Relaxed structures: SnO2

A uniaxial stress strained SnO2 along [110]. Positive strain is tensile. The atoms and the rest of the lattice relaxed, so that the only stress is the imposed one.

SnO2 (P42/mnm), relaxed in BEEF-vdW (VASP):
{"group": "P4_2/mnm", "cell": {"a": 4.842, "c": 3.252}, "sites": [["O", "4f", 0.1935, 0.8065, 0.5], ["Sn", "2a", 0, 0, 0]]}

SnO2 (P42/mnm), -0.8% uniaxial strain along [110], relaxed in PBEsol (our DFT code):
{"group": "Cmmm", "cell": {"a": 6.691, "b": 6.737, "c": 3.223}, "sites": [["O", "4g", 0.1936, 0.5, 0], ["O", "4j", 0, 0.1938, 0.5], ["Sn", "2a", 0, 0, 0], ["Sn", "2c", 0, 0.5, 0.5]]}

SnO2 (P42/mnm), -0.8% uniaxial strain along [110], relaxed in AM05 (VASP):
{"group": "Cmmm", "cell": {"a": 6.707, "b": 6.753, "c": 3.223}, "sites": [["O", "4g", 0.1935, 0.5, 0], ["O", "4j", 0, 0.1937, 0.5], ["Sn", "2a", 0, 0, 0], ["Sn", "2c", 0, 0.5, 0.5]]}

SnO2 (P42/mnm), -0.8% uniaxial strain along [110], relaxed in BEEF-vdW (VASP):
{"group": "Cmmm", "cell": {"a": 6.793, "b": 6.839, "c": 3.262}, "sites": [["O", "4g", 0.1934, 0.5, 0], ["O", "4j", 0, 0.1936, 0.5], ["Sn", "2a", 0, 0, 0], ["Sn", "2c", 0, 0.5, 0.5]]}

SnO2 (P42/mnm), -0.8% uniaxial strain along [110], relaxed in LAK (VASP):
{"group": "Cmmm", "cell": {"a": 6.706, "b": 6.754, "c": 3.223}, "sites": [["O", "4g", 0.1938, 0.5, 0], ["O", "4j", 0, 0.194, 0.5], ["Sn", "2a", 0, 0, 0], ["Sn", "2c", 0, 0.5, 0.5]]}

SnO2 (P42/mnm), +0.8% uniaxial strain along [110], relaxed in PBEsol (our DFT code):
{"group": "Cmmm", "cell": {"a": 6.752, "b": 6.799, "c": 3.202}, "sites": [["O", "4h", 0.1936, 0, 0.5], ["O", "4i", 0, 0.3062, 0], ["Sn", "2a", 0, 0, 0], ["Sn", "2c", 0, 0.5, 0.5]]}

SnO2 (P42/mnm), +0.8% uniaxial strain along [110], relaxed in AM05 (VASP):
{"group": "Cmmm", "cell": {"a": 6.768, "b": 6.815, "c": 3.202}, "sites": [["O", "4h", 0.1935, 0, 0.5], ["O", "4i", 0, 0.3063, 0], ["Sn", "2a", 0, 0, 0], ["Sn", "2c", 0, 0.5, 0.5]]}

SnO2 (P42/mnm), +0.8% uniaxial strain along [110], relaxed in BEEF-vdW (VASP):
{"group": "Cmmm", "cell": {"a": 6.856, "b": 6.902, "c": 3.242}, "sites": [["O", "4h", 0.1934, 0, 0.5], ["O", "4i", 0, 0.3065, 0], ["Sn", "2a", 0, 0, 0], ["Sn", "2c", 0, 0.5, 0.5]]}

SnO2 (P42/mnm), +0.8% uniaxial strain along [110], relaxed in LAK (VASP):
{"group": "Cmmm", "cell": {"a": 6.765, "b": 6.814, "c": 3.204}, "sites": [["O", "4h", 0.1938, 0, 0.5], ["O", "4i", 0, 0.3061, 0], ["Sn", "2a", 0, 0, 0], ["Sn", "2c", 0, 0.5, 0.5]]}

SnO2 (P42/mnm), +1.6% uniaxial strain along [110], relaxed in PBEsol (our DFT code):
{"group": "Cmmm", "cell": {"a": 6.759, "b": 6.852, "c": 3.192}, "sites": [["O", "4h", 0.1936, 0, 0.5], ["O", "4i", 0, 0.3062, 0], ["Sn", "2a", 0, 0, 0], ["Sn", "2c", 0, 0.5, 0.5]]}

SnO2 (P42/mnm), +1.6% uniaxial strain along [110], relaxed in AM05 (VASP):
{"group": "Cmmm", "cell": {"a": 6.776, "b": 6.869, "c": 3.193}, "sites": [["O", "4h", 0.1934, 0, 0.5], ["O", "4i", 0, 0.3064, 0], ["Sn", "2a", 0, 0, 0], ["Sn", "2c", 0, 0.5, 0.5]]}

SnO2 (P42/mnm), +1.6% uniaxial strain along [110], relaxed in BEEF-vdW (VASP):
{"group": "Cmmm", "cell": {"a": 6.864, "b": 6.957, "c": 3.233}, "sites": [["O", "4h", 0.1932, 0, 0.5], ["O", "4i", 0, 0.3066, 0], ["Sn", "2a", 0, 0, 0], ["Sn", "2c", 0, 0.5, 0.5]]}

SnO2 (P42/mnm), +1.6% uniaxial strain along [110], relaxed in LAK (VASP):
{"group": "Cmmm", "cell": {"a": 6.771, "b": 6.868, "c": 3.195}, "sites": [["O", "4h", 0.1936, 0, 0.5], ["O", "4i", 0, 0.3062, 0], ["Sn", "2a", 0, 0, 0], ["Sn", "2c", 0, 0.5, 0.5]]}

SnO2 (P42/mnm), +1.6% uniaxial strain along [110], other dimensions held, relaxed in PBEsol (our DFT code):
{"group": "Cmmm", "cell": {"a": 6.745, "b": 6.852, "c": 3.212}, "sites": [["O", "4h", 0.1933, 0, 0.5], ["O", "4i", 0, 0.3064, 0], ["Sn", "2a", 0, 0, 0], ["Sn", "2c", 0, 0.5, 0.5]]}

SnO2 (P42/mnm), +1.6% uniaxial strain along [110], other dimensions held, relaxed in AM05 (VASP):
{"group": "Cmmm", "cell": {"a": 6.761, "b": 6.869, "c": 3.212}, "sites": [["O", "4h", 0.1932, 0, 0.5], ["O", "4i", 0, 0.3066, 0], ["Sn", "2a", 0, 0, 0], ["Sn", "2c", 0, 0.5, 0.5]]}

SnO2 (P42/mnm), +1.6% uniaxial strain along [110], other dimensions held, relaxed in BEEF-vdW (VASP):
{"group": "Cmmm", "cell": {"a": 6.847, "b": 6.957, "c": 3.252}, "sites": [["O", "4h", 0.193, 0, 0.5], ["O", "4i", 0, 0.3068, 0], ["Sn", "2a", 0, 0, 0], ["Sn", "2c", 0, 0.5, 0.5]]}

SnO2 (P42/mnm), +1.6% uniaxial strain along [110], other dimensions held, relaxed in LAK (VASP):
{"group": "Cmmm", "cell": {"a": 6.76, "b": 6.868, "c": 3.213}, "sites": [["O", "4h", 0.1934, 0, 0.5], ["O", "4i", 0, 0.3063, 0], ["Sn", "2a", 0, 0, 0], ["Sn", "2c", 0, 0.5, 0.5]]}
